Relaxed structures: In3AlN3P

In In3AlN3P, one In atom in 12 (next to 4 N) was replaced by Ga, Sn or Pb. All runs used one cell of 32 atoms, in which the atoms and the lattice relaxed.

Ga substituting for In (next to 4 N) in In3AlN3P (P3m1), 1 in 12, relaxed in r2SCAN (VASP):
{"group": "P3m1", "cell": {"a": 7.068, "c": 11.878}, "sites": [["Al", "1c", "2/3", "1/3", 0.2677], ["Al", "3d", 0.1634, 0.3267, 0.27], ["Ga", "1a", 0, 0, 0.4819], ["In", "1a", 0, 0, 0.0417], ["In", "1c", "2/3", "1/3", 0.7233], ["In", "3d", 0.0034, 0.5017, 0.0452], ["In", "3d", 0.1651, 0.3302, 0.7167], ["In", "3d", 0.5003, 0.0006, 0.4802], ["N", "1a", 0, 0, 0.2246], ["N", "1a", 0, 0, 0.6487], ["N", "1c", "2/3", "1/3", 0.423], ["N", "3d", 0.0014, 0.5007, 0.2295], ["N", "3d", 0.1557, 0.3114, 0.4272], ["N", "3d", 0.5005, 0.001, 0.6622], ["P", "1c", "2/3", "1/3", 0.9386], ["P", "3d", 0.1669, 0.3338, 0.9324]]}

Ga substituting for In (next to 4 N) in In3AlN3P (P3m1), 1 in 12, relaxed in PBEsol (VASP):
{"group": "P3m1", "cell": {"a": 7.035, "c": 11.88}, "sites": [["Al", "1c", "2/3", "1/3", 0.2671], ["Al", "3d", 0.1637, 0.3275, 0.2695], ["Ga", "1a", 0, 0, 0.4819], ["In", "1a", 0, 0, 0.0428], ["In", "1c", "2/3", "1/3", 0.7233], ["In", "3d", 0.0038, 0.5019, 0.046], ["In", "3d", 0.1649, 0.3299, 0.7166], ["In", "3d", 0.5002, 0.0004, 0.4806], ["N", "1a", 0, 0, 0.2249], ["N", "1a", 0, 0, 0.6484], ["N", "1c", "2/3", "1/3", 0.4231], ["N", "3d", 0.0018, 0.5009, 0.2295], ["N", "3d", 0.1557, 0.3114, 0.4275], ["N", "3d", 0.5005, 0.0011, 0.6622], ["P", "1c", "2/3", "1/3", 0.938], ["P", "3d", 0.1668, 0.3336, 0.9316]]}

Sn substituting for In (next to 4 N) in In3AlN3P (P3m1), 1 in 12, relaxed in r2SCAN (VASP):
{"group": "P3m1", "cell": {"a": 7.142, "c": 11.899}, "sites": [["Al", "1c", "2/3", "1/3", 0.266], ["Al", "3d", 0.1667, 0.3334, 0.2648], ["In", "1a", 0, 0, 0.0422], ["In", "1c", "2/3", "1/3", 0.7244], ["In", "3d", 0.0016, 0.5008, 0.0427], ["In", "3d", 0.1675, 0.335, 0.7223], ["In", "3d", 0.5014, 0.0028, 0.4814], ["N", "1a", 0, 0, 0.2273], ["N", "1a", 0, 0, 0.6557], ["N", "1c", "2/3", "1/3", 0.4222], ["N", "3d", 0.0025, 0.5013, 0.2285], ["N", "3d", 0.1621, 0.3242, 0.4233], ["N", "3d", 0.5002, 0.0005, 0.6627], ["P", "1c", "2/3", "1/3", 0.9386], ["P", "3d", 0.1663, 0.3327, 0.9357], ["Sn", "1a", 0, 0, 0.4793]]}

Sn substituting for In (next to 4 N) in In3AlN3P (P3m1), 1 in 12, relaxed in PBEsol (VASP):
{"group": "P3m1", "cell": {"a": 7.091, "c": 11.954}, "sites": [["Al", "1c", "2/3", "1/3", 0.2659], ["Al", "3d", 0.1668, 0.3337, 0.2645], ["In", "1a", 0, 0, 0.0445], ["In", "1c", "2/3", "1/3", 0.7234], ["In", "3d", 0.0015, 0.5008, 0.0448], ["In", "3d", 0.1672, 0.3343, 0.7213], ["In", "3d", 0.5013, 0.0026, 0.482], ["N", "1a", 0, 0, 0.2279], ["N", "1a", 0, 0, 0.6552], ["N", "1c", "2/3", "1/3", 0.4222], ["N", "3d", 0.002, 0.501, 0.2286], ["N", "3d", 0.1628, 0.3255, 0.4231], ["N", "3d", 0.5002, 0.0004, 0.6624], ["P", "1c", "2/3", "1/3", 0.9372], ["P", "3d", 0.1663, 0.3326, 0.9347], ["Sn", "1a", 0, 0, 0.4794]]}

Pb substituting for In (next to 4 N) in In3AlN3P (P3m1), 1 in 12, relaxed in r2SCAN (VASP):
{"group": "P3m1", "cell": {"a": 7.137, "c": 12.075}, "sites": [["Al", "1c", "2/3", "1/3", 0.2668], ["Al", "3d", 0.1684, 0.3369, 0.2642], ["In", "1a", 0, 0, 0.0435], ["In", "1c", "2/3", "1/3", 0.7185], ["In", "3d", 0.0009, 0.5005, 0.4806], ["In", "3d", 0.1683, 0.3365, 0.7257], ["In", "3d", 0.5021, 0.0043, 0.0437], ["N", "1a", 0, 0, 0.2247], ["N", "1a", 0, 0, 0.6806], ["N", "1c", "2/3", "1/3", 0.4219], ["N", "3d", 0.0018, 0.5009, 0.6622], ["N", "3d", 0.1744, 0.3487, 0.4172], ["N", "3d", 0.5014, 0.0027, 0.2238], ["P", "1c", "2/3", "1/3", 0.9315], ["P", "3d", 0.1678, 0.3355, 0.9383], ["Pb", "1a", 0, 0, 0.4854]]}

Pb substituting for In (next to 4 N) in In3AlN3P (P3m1), 1 in 12, relaxed in PBEsol (VASP):
{"group": "P3m1", "cell": {"a": 7.102, "c": 12.063}, "sites": [["Al", "1c", "2/3", "1/3", 0.2663], ["Al", "3d", 0.1683, 0.3366, 0.2636], ["In", "1a", 0, 0, 0.0444], ["In", "1c", "2/3", "1/3", 0.7185], ["In", "3d", 0.0005, 0.5002, 0.4812], ["In", "3d", 0.1683, 0.3366, 0.7252], ["In", "3d", 0.5021, 0.0042, 0.0446], ["N", "1a", 0, 0, 0.2251], ["N", "1a", 0, 0, 0.6779], ["N", "1c", "2/3", "1/3", 0.4222], ["N", "3d", 0.0017, 0.5008, 0.6622], ["N", "3d", 0.1735, 0.3469, 0.4178], ["N", "3d", 0.5012, 0.0024, 0.2243], ["P", "1c", "2/3", "1/3", 0.9311], ["P", "3d", 0.1677, 0.3355, 0.9374], ["Pb", "1a", 0, 0, 0.485]]}
